Relaxed structures: CuGaI3Br

In CuGaI3Br, every Ga atom was replaced by Al, Sc or In. Each began in the structure of CuGaI3Br, and the atoms and the lattice relaxed within its symmetry.

CuGaI3Br (Cm), unstable to distortion according to a learned potential, relaxed in PBE+D3(BJ) (GPAW):
{"group": "Cm", "cell": {"a": 13.184, "b": 3.914, "c": 6.969, "beta": 100.21}, "sites": [["Br", "2a", 0.1229, 0, 0.3981], ["Cu", "2a", 0.4868, 0.5, 0.9727], ["Ga", "2a", 0.0085, 0.5, 0.5025], ["I", "2a", 0.123, 0.5, 0.8754], ["I", "2a", 0.3724, 0.5, 0.6159], ["I", "2a", 0.3864, 0, 0.1355]]}

CuScI3Br (Cm), held on the lattice of CuGaI3Br, relaxed in PBE+D3(BJ) (GPAW):
{"group": "Cm", "cell": {"a": 13.182, "b": 3.914, "c": 6.971, "beta": 100.25}, "sites": [["Br", "2a", 0.1218, 0, 0.4128], ["Cu", "2a", 0.4905, 0.5, 0.936], ["I", "2a", 0.1296, 0.5, 0.8981], ["I", "2a", 0.3606, 0.5, 0.6057], ["I", "2a", 0.3901, 0, 0.1302], ["Sc", "2a", 0.0075, 0.5, 0.5172]]}
